Relaxed structures: MoCo2Ni

In MoCo2Ni, one Mo atom in 9 was replaced by V or Fe. All runs used one cell of 36 atoms, in which the atoms and the lattice relaxed.

MoCo2Ni (I-4m2), spin-polarized, relaxed in PBEsol:
{"group": "I-4m2", "cell": {"a": 3.529, "c": 7.259}, "sites": [["Co", "2b", 0, 0, 0.5], ["Co", "2c", 0, 0.5, 0.25], ["Mo", "2a", 0, 0, 0], ["Ni", "2d", 0, 0.5, 0.75]]}

V substituting for Mo in MoCo2Ni (I-4m2), 1 in 9, spin-polarized, relaxed in PBEsol:
{"group": "I-4m2", "cell": {"a": 10.571, "c": 7.239}, "sites": [["Co", "2b", 0, 0, 0.5], ["Co", "2c", 0, 0.5, 0.25], ["Co", "8g", 0.1649, 0.1649, 0], ["Co", "8h", 0.167, 0.333, 0.75], ["Co", "8i", 0, 0.1657, 0.2483], ["Co", "8i", 0, 0.3325, 0.5], ["Mo", "8g", 0.167, 0.167, 0.5], ["Mo", "8i", 0, 0.3337, 0.9998], ["Ni", "2d", 0, 0.5, 0.75], ["Ni", "8h", 0.1669, 0.3331, 0.25], ["Ni", "8i", 0, 0.1649, 0.7523], ["V", "2a", 0, 0, 0]]}

Fe substituting for Mo in MoCo2Ni (I-4m2), 1 in 9, spin-polarized, relaxed in PBEsol:
{"group": "I-4m2", "cell": {"a": 10.584, "c": 7.223}, "sites": [["Co", "2b", 0, 0, 0.5], ["Co", "2c", 0, 0.5, 0.25], ["Co", "8g", 0.1645, 0.1645, 0], ["Co", "8h", 0.1672, 0.3328, 0.75], ["Co", "8i", 0, 0.166, 0.2491], ["Co", "8i", 0, 0.3314, 0.4999], ["Fe", "2a", 0, 0, 0], ["Mo", "8g", 0.1676, 0.1676, 0.5], ["Mo", "8i", 0, 0.3355, 0.9998], ["Ni", "2d", 0, 0.5, 0.75], ["Ni", "8h", 0.167, 0.333, 0.25], ["Ni", "8i", 0, 0.1645, 0.7522]]}
